Relaxed structures: ScV2B6

In ScV2B6, every V atom was replaced by Ti, Cr or Mo. Each began in the structure of ScV2B6, and the atoms and the lattice relaxed within its symmetry.

ScV2B6 (P6/mmm), relaxed in r2SCAN:
{"group": "P6/mmm", "cell": {"a": 5.222, "c": 6.412}, "sites": [["B", "12n", 0, 0.3319, 0.2635], ["Sc", "2c", "1/3", "2/3", 0], ["V", "1a", 0, 0, 0], ["V", "1b", 0, 0, 0.5], ["V", "2d", "1/3", "2/3", 0.5]]}

ScV2B6 (P6/mmm), relaxed in PBEsol:
{"group": "P6/mmm", "cell": {"a": 5.211, "c": 6.333}, "sites": [["B", "12n", 0, 0.3318, 0.2628], ["Sc", "2c", "1/3", "2/3", 0], ["V", "1a", 0, 0, 0], ["V", "1b", 0, 0, 0.5], ["V", "2d", "1/3", "2/3", 0.5]]}

ScV2B6 (P6/mmm), relaxed in r2SCAN+rVV10:
{"group": "P6/mmm", "cell": {"a": 5.218, "c": 6.398}, "sites": [["B", "12n", 0, 0.3319, 0.2634], ["Sc", "2c", "1/3", "2/3", 0], ["V", "1a", 0, 0, 0], ["V", "1b", 0, 0, 0.5], ["V", "2d", "1/3", "2/3", 0.5]]}

ScV2B6 (P6/mmm), relaxed in HSE12:
{"group": "P6/mmm", "cell": {"a": 5.197, "c": 6.331}, "sites": [["B", "12n", 0, 0.3319, 0.2639], ["Sc", "2c", "1/3", "2/3", 0], ["V", "1a", 0, 0, 0], ["V", "1b", 0, 0, 0.5], ["V", "2d", "1/3", "2/3", 0.5]]}

ScV2B6 (P6/mmm), relaxed in HSE06:
{"group": "P6/mmm", "cell": {"a": 5.205, "c": 6.349}, "sites": [["B", "12n", 0, 0.3319, 0.2637], ["Sc", "2c", "1/3", "2/3", 0], ["V", "1a", 0, 0, 0], ["V", "1b", 0, 0, 0.5], ["V", "2d", "1/3", "2/3", 0.5]]}

ScTi2B6 (P6/mmm), relaxed in r2SCAN:
{"group": "P6/mmm", "cell": {"a": 5.295, "c": 6.662}, "sites": [["B", "12n", 0, 0.3319, 0.2592], ["Sc", "2c", "1/3", "2/3", 0], ["Ti", "1a", 0, 0, 0], ["Ti", "1b", 0, 0, 0.5], ["Ti", "2d", "1/3", "2/3", 0.5]]}

ScTi2B6 (P6/mmm), relaxed in PBEsol:
{"group": "P6/mmm", "cell": {"a": 5.277, "c": 6.581}, "sites": [["B", "12n", 0, 0.3319, 0.2591], ["Sc", "2c", "1/3", "2/3", 0], ["Ti", "1a", 0, 0, 0], ["Ti", "1b", 0, 0, 0.5], ["Ti", "2d", "1/3", "2/3", 0.5]]}

ScTi2B6 (P6/mmm), relaxed in r2SCAN+rVV10:
{"group": "P6/mmm", "cell": {"a": 5.29, "c": 6.648}, "sites": [["B", "12n", 0, 0.3319, 0.2592], ["Sc", "2c", "1/3", "2/3", 0], ["Ti", "1a", 0, 0, 0], ["Ti", "1b", 0, 0, 0.5], ["Ti", "2d", "1/3", "2/3", 0.5]]}

ScTi2B6 (P6/mmm), relaxed in HSE06:
{"group": "P6/mmm", "cell": {"a": 5.28, "c": 6.615}, "sites": [["B", "12n", 0, 0.3319, 0.2594], ["Sc", "2c", "1/3", "2/3", 0], ["Ti", "1a", 0, 0, 0], ["Ti", "1b", 0, 0, 0.5], ["Ti", "2d", "1/3", "2/3", 0.5]]}

ScCr2B6 (P6/mmm), spin-polarized, relaxed in PBEsol:
{"group": "P6/mmm", "cell": {"a": 5.188, "c": 6.267}, "sites": [["B", "12n", 0, 0.3317, 0.2657], ["Cr", "1a", 0, 0, 0], ["Cr", "1b", 0, 0, 0.5], ["Cr", "2d", "1/3", "2/3", 0.5], ["Sc", "2c", "1/3", "2/3", 0]]}

ScCr2B6 (P6/mmm), spin-polarized, relaxed in r2SCAN+rVV10:
{"group": "P6/mmm", "cell": {"a": 5.226, "c": 6.421}, "sites": [["B", "12n", 0, 0.3316, 0.2661], ["Cr", "1a", 0, 0, 0], ["Cr", "1b", 0, 0, 0.5], ["Cr", "2d", "1/3", "2/3", 0.5], ["Sc", "2c", "1/3", "2/3", 0]]}

ScCr2B6 (P6/mmm), spin-polarized, relaxed in HSE06:
{"group": "P6/mmm", "cell": {"a": 5.232, "c": 6.466}, "sites": [["B", "12n", 0, 0.3314, 0.2645], ["Cr", "1a", 0, 0, 0], ["Cr", "1b", 0, 0, 0.5], ["Cr", "2d", "1/3", "2/3", 0.5], ["Sc", "2c", "1/3", "2/3", 0]]}

ScMo2B6 (P6/mmm), relaxed in r2SCAN:
{"group": "P6/mmm", "cell": {"a": 5.305, "c": 6.628}, "sites": [["B", "12n", 0, 0.3337, 0.2538], ["Mo", "1a", 0, 0, 0], ["Mo", "1b", 0, 0, 0.5], ["Mo", "2d", "1/3", "2/3", 0.5], ["Sc", "2c", "1/3", "2/3", 0]]}

ScMo2B6 (P6/mmm), relaxed in PBEsol:
{"group": "P6/mmm", "cell": {"a": 5.298, "c": 6.537}, "sites": [["B", "12n", 0, 0.3336, 0.2531], ["Mo", "1a", 0, 0, 0], ["Mo", "1b", 0, 0, 0.5], ["Mo", "2d", "1/3", "2/3", 0.5], ["Sc", "2c", "1/3", "2/3", 0]]}

ScMo2B6 (P6/mmm), relaxed in r2SCAN+rVV10:
{"group": "P6/mmm", "cell": {"a": 5.301, "c": 6.612}, "sites": [["B", "12n", 0, 0.3337, 0.2536], ["Mo", "1a", 0, 0, 0], ["Mo", "1b", 0, 0, 0.5], ["Mo", "2d", "1/3", "2/3", 0.5], ["Sc", "2c", "1/3", "2/3", 0]]}

ScMo2B6 (P6/mmm), relaxed in HSE12:
{"group": "P6/mmm", "cell": {"a": 5.289, "c": 6.548}, "sites": [["B", "12n", 0, 0.3338, 0.2535], ["Mo", "1a", 0, 0, 0], ["Mo", "1b", 0, 0, 0.5], ["Mo", "2d", "1/3", "2/3", 0.5], ["Sc", "2c", "1/3", "2/3", 0]]}

ScMo2B6 (P6/mmm), relaxed in HSE06:
{"group": "P6/mmm", "cell": {"a": 5.294, "c": 6.562}, "sites": [["B", "12n", 0, 0.3338, 0.2535], ["Mo", "1a", 0, 0, 0], ["Mo", "1b", 0, 0, 0.5], ["Mo", "2d", "1/3", "2/3", 0.5], ["Sc", "2c", "1/3", "2/3", 0]]}

ScTi2B6 (P6/mmm), held on the lattice of ScV2B6, relaxed in r2SCAN:
{"group": "P6/mmm", "cell": {"a": 5.222, "c": 6.413}, "sites": [["B", "12n", 0, 0.3318, 0.2585], ["Sc", "2c", "1/3", "2/3", 0], ["Ti", "1a", 0, 0, 0], ["Ti", "1b", 0, 0, 0.5], ["Ti", "2d", "1/3", "2/3", 0.5]]}

ScTi2B6 (P6/mmm), held on the lattice of ScV2B6, relaxed in PBEsol:
{"group": "P6/mmm", "cell": {"a": 5.211, "c": 6.333}, "sites": [["B", "12n", 0, 0.3319, 0.2583], ["Sc", "2c", "1/3", "2/3", 0], ["Ti", "1a", 0, 0, 0], ["Ti", "1b", 0, 0, 0.5], ["Ti", "2d", "1/3", "2/3", 0.5]]}

ScTi2B6 (P6/mmm), held on the lattice of ScV2B6, relaxed in r2SCAN+rVV10:
{"group": "P6/mmm", "cell": {"a": 5.218, "c": 6.398}, "sites": [["B", "12n", 0, 0.3318, 0.2584], ["Sc", "2c", "1/3", "2/3", 0], ["Ti", "1a", 0, 0, 0], ["Ti", "1b", 0, 0, 0.5], ["Ti", "2d", "1/3", "2/3", 0.5]]}

ScTi2B6 (P6/mmm), held on the lattice of ScV2B6, relaxed in HSE06:
{"group": "P6/mmm", "cell": {"a": 5.205, "c": 6.348}, "sites": [["B", "12n", 0, 0.3318, 0.2585], ["Sc", "2c", "1/3", "2/3", 0], ["Ti", "1a", 0, 0, 0], ["Ti", "1b", 0, 0, 0.5], ["Ti", "2d", "1/3", "2/3", 0.5]]}
